Relaxed structures: TiVN2

A uniaxial stress strained TiVN2 along [001]. Positive strain is tensile. Indices refer to the conventional cell of the ordered crystal (C2/m). On the cubic axes of the simpler crystal in which Ti and V aren't told apart, [001] is of the type <211>. The atoms and the rest of the lattice relaxed, so that the only stress is the imposed one.

TiVN2 (C2/m), relaxed in r2SCAN (VASP):
{"group": "C2/m", "cell": {"a": 9.727, "b": 2.949, "c": 5.191, "beta": 100.45}, "sites": [["N", "2a", 0, 0, 0], ["N", "2d", 0, 0.5, 0.5], ["N", "4i", 0.2491, 0, 0.7418], ["Ti", "4i", 0.1204, 0, 0.3607], ["V", "4i", 0.144, 0.5, 0.8857]]}

TiVN2 (C2/m), relaxed in PBEsol (VASP):
{"group": "C2/m", "cell": {"a": 9.665, "b": 2.931, "c": 5.128, "beta": 100.34}, "sites": [["N", "2a", 0, 0, 0], ["N", "2d", 0, 0.5, 0.5], ["N", "4i", 0.2487, 0, 0.7451], ["Ti", "4i", 0.1218, 0, 0.3625], ["V", "4i", 0.141, 0.5, 0.8834]]}

TiVN2 (C2/m), relaxed in WC (SIESTA):
{"group": "C2/m", "cell": {"a": 9.696, "b": 2.941, "c": 5.145, "beta": 100.34}, "sites": [["N", "2a", 0, 0, 0], ["N", "2d", 0, 0.5, 0.5], ["N", "4i", 0.2487, 0, 0.7448], ["Ti", "4i", 0.1216, 0, 0.3624], ["V", "4i", 0.1409, 0.5, 0.8834]]}

TiVN2 (C2/m), -0.75% uniaxial strain along [001], relaxed in r2SCAN (VASP):
{"group": "C2/m", "cell": {"a": 9.74, "b": 2.955, "c": 5.152, "beta": 100.31}, "sites": [["N", "2a", 0, 0, 0], ["N", "2d", 0, 0.5, 0.5], ["N", "4i", 0.2492, 0, 0.7423], ["Ti", "4i", 0.1209, 0, 0.3616], ["V", "4i", 0.1435, 0.5, 0.8848]]}

TiVN2 (C2/m), -0.75% uniaxial strain along [001], relaxed in PBEsol (VASP):
{"group": "C2/m", "cell": {"a": 9.68, "b": 2.935, "c": 5.089, "beta": 100.16}, "sites": [["N", "2a", 0, 0, 0], ["N", "2d", 0, 0.5, 0.5], ["N", "4i", 0.2488, 0, 0.7455], ["Ti", "4i", 0.1222, 0, 0.3635], ["V", "4i", 0.1404, 0.5, 0.8828]]}

TiVN2 (C2/m), -0.75% uniaxial strain along [001], relaxed in WC (SIESTA):
{"group": "C2/m", "cell": {"a": 9.711, "b": 2.946, "c": 5.107, "beta": 100.15}, "sites": [["N", "2a", 0, 0, 0], ["N", "2d", 0, 0.5, 0.5], ["N", "4i", 0.2487, 0, 0.7452], ["Ti", "4i", 0.1221, 0, 0.3633], ["V", "4i", 0.1402, 0.5, 0.8828]]}

TiVN2 (C2/m), +0.75% uniaxial strain along [001], relaxed in r2SCAN (VASP):
{"group": "C2/m", "cell": {"a": 9.715, "b": 2.943, "c": 5.23, "beta": 100.58}, "sites": [["N", "2a", 0, 0, 0], ["N", "2d", 0, 0.5, 0.5], ["N", "4i", 0.2491, 0, 0.7415], ["Ti", "4i", 0.1198, 0, 0.3597], ["V", "4i", 0.1446, 0.5, 0.8864]]}

TiVN2 (C2/m), +0.75% uniaxial strain along [001], relaxed in PBEsol (VASP):
{"group": "C2/m", "cell": {"a": 9.651, "b": 2.926, "c": 5.166, "beta": 100.5}, "sites": [["N", "2a", 0, 0, 0], ["N", "2d", 0, 0.5, 0.5], ["N", "4i", 0.2486, 0, 0.7448], ["Ti", "4i", 0.1213, 0, 0.3614], ["V", "4i", 0.1415, 0.5, 0.8841]]}

TiVN2 (C2/m), +0.75% uniaxial strain along [001], relaxed in WC (SIESTA):
{"group": "C2/m", "cell": {"a": 9.682, "b": 2.936, "c": 5.184, "beta": 100.49}, "sites": [["N", "2a", 0, 0, 0], ["N", "2d", 0, 0.5, 0.5], ["N", "4i", 0.2486, 0, 0.7445], ["Ti", "4i", 0.1212, 0, 0.3613], ["V", "4i", 0.1414, 0.5, 0.884]]}

TiVN2 (C2/m), +1.5% uniaxial strain along [001], relaxed in r2SCAN (VASP):
{"group": "C2/m", "cell": {"a": 9.702, "b": 2.938, "c": 5.268, "beta": 100.69}, "sites": [["N", "2a", 0, 0, 0], ["N", "2d", 0, 0.5, 0.5], ["N", "4i", 0.249, 0, 0.7412], ["Ti", "4i", 0.1193, 0, 0.3587], ["V", "4i", 0.1451, 0.5, 0.8872]]}

TiVN2 (C2/m), +1.5% uniaxial strain along [001], relaxed in PBEsol (VASP):
{"group": "C2/m", "cell": {"a": 9.637, "b": 2.92, "c": 5.204, "beta": 100.64}, "sites": [["N", "2a", 0, 0, 0], ["N", "2d", 0, 0.5, 0.5], ["N", "4i", 0.2486, 0, 0.7446], ["Ti", "4i", 0.1208, 0, 0.3603], ["V", "4i", 0.142, 0.5, 0.8847]]}

TiVN2 (C2/m), +1.5% uniaxial strain along [001], relaxed in WC (SIESTA):
{"group": "C2/m", "cell": {"a": 9.667, "b": 2.931, "c": 5.222, "beta": 100.63}, "sites": [["N", "2a", 0, 0, 0], ["N", "2d", 0, 0.5, 0.5], ["N", "4i", 0.2485, 0, 0.7442], ["Ti", "4i", 0.1207, 0, 0.3603], ["V", "4i", 0.142, 0.5, 0.8848]]}

TiVN2 (C2/m), +1.5% uniaxial strain along [001], other dimensions held, relaxed in r2SCAN (VASP):
{"group": "C2/m", "cell": {"a": 9.732, "b": 2.949, "c": 5.268, "beta": 100.6}, "sites": [["N", "2a", 0, 0, 0], ["N", "2d", 0, 0.5, 0.5], ["N", "4i", 0.2491, 0, 0.7414], ["Ti", "4i", 0.1193, 0, 0.3587], ["V", "4i", 0.1453, 0.5, 0.8872]]}

TiVN2 (C2/m), +1.5% uniaxial strain along [001], other dimensions held, relaxed in PBEsol (VASP):
{"group": "C2/m", "cell": {"a": 9.67, "b": 2.931, "c": 5.204, "beta": 100.49}, "sites": [["N", "2a", 0, 0, 0], ["N", "2d", 0, 0.5, 0.5], ["N", "4i", 0.2486, 0, 0.7448], ["Ti", "4i", 0.1208, 0, 0.3601], ["V", "4i", 0.1423, 0.5, 0.8847]]}

TiVN2 (C2/m), +1.5% uniaxial strain along [001], other dimensions held, relaxed in WC (SIESTA):
{"group": "C2/m", "cell": {"a": 9.701, "b": 2.941, "c": 5.222, "beta": 100.49}, "sites": [["N", "2a", 0, 0, 0], ["N", "2d", 0, 0.5, 0.5], ["N", "4i", 0.2486, 0, 0.7444], ["Ti", "4i", 0.1207, 0, 0.3601], ["V", "4i", 0.1421, 0.5, 0.8847]]}
